Ho2FeC4 (Ibam)

The starting structure is Materials Project mp-1103948.

VASP relaxed the atoms and the lattice in PBE, with PBE PAW potentials (C, Fe_pv, Ho_3), a 520 eV cutoff, Gaussian smearing of 0.1 eV and 6×6×6 k-points along the computed cell's own vectors. The spins are collinear and spin–orbit coupling is left out, so no moment has an orbital part. An atom's moment is the part within a sphere round it, so the atoms' moments needn't add up to the cell's.

Computing times, on virtual CPUs of a shared server
Method | k-points | Work | Runs | Total CPU time
PBE (VASP) | 6×6×6 | 1 cell of 14 atoms, relaxed | 5 | 4.5 h
A total includes any relaxation, mostly from another method's geometry, and further runs for band edges, spin states, other properties or references, whose cells and meshes can differ.

The 4f electrons of Ho are frozen in the core, as in Ho³⁺, so no computed moment includes theirs. By Hund's rules the free ion has 10 μB, from spin and orbit together, and a crystal's field can lower that. The PBE formation energy is against the pure elements, each relaxed by the same method, and has no fitted corrections. In a test on known compounds, such values lay typically 0.05 eV per atom from measured enthalpies, and over 0.18 in one case of ten. It doesn't show whether the crystal is stable against other compounds.

The crystal is orthorhombic (Ibam). Its 14-atom cell in JSON:
{"lattice_angstrom": [[-3.7258, 4.7826, 2.5061], [3.7258, -4.7826, 2.5061], [3.7258, 4.7826, -2.5061]], "species": ["C", "C", "C", "C", "C", "C", "C", "C", "Fe", "Fe", "Ho", "Ho", "Ho", "Ho"], "fractional": [[0.129, 0.6621, 0.7911], [0.871, 0.3379, 0.2089], [0.629, 0.8379, 0.4669], [0.371, 0.1621, 0.5331], [0.0782, 0.8348, 0.913], [0.9218, 0.1652, 0.087], [0.5782, 0.6652, 0.2433], [0.4218, 0.3348, 0.7567], [0.25, 0.25, 0.0], [0.75, 0.75, 0.0], [0.3557, 0.8436, 0.1993], [0.6443, 0.1564, 0.8007], [0.8557, 0.6564, 0.5121], [0.1443, 0.3436, 0.4879]]}

Spin moments in μB, without the 4f electrons of Ho, in the same order of atoms:
PBE: 0.00 0.00 0.00 0.00 0.00 0.00 0.00 0.00 0.00 0.00 0.00 0.00 0.00 0.00

Net spin moment of the 14-atom cell, without the 4f electrons of Ho: PBE gives 0.00 μB
Formation energy: PBE gives −0.309 eV/atom
Volume: PBE gives 12.76 Å³ per atom

In PBE the state given has no atom with a moment of 0.1 μB or more, and no gap or one of under 0.1 eV. Its spins started with sizes of 3 μB on Fe. The crystal was first relaxed from a start with parallel spins, and two other patterns of signs were then tried at that geometry. Both ended with much the same moments as the first. An order that wasn't tried may lie lower. The relaxation kept the symmetry of the atoms and their starting spins. Any distortions of under 0.02 Å were then averaged out.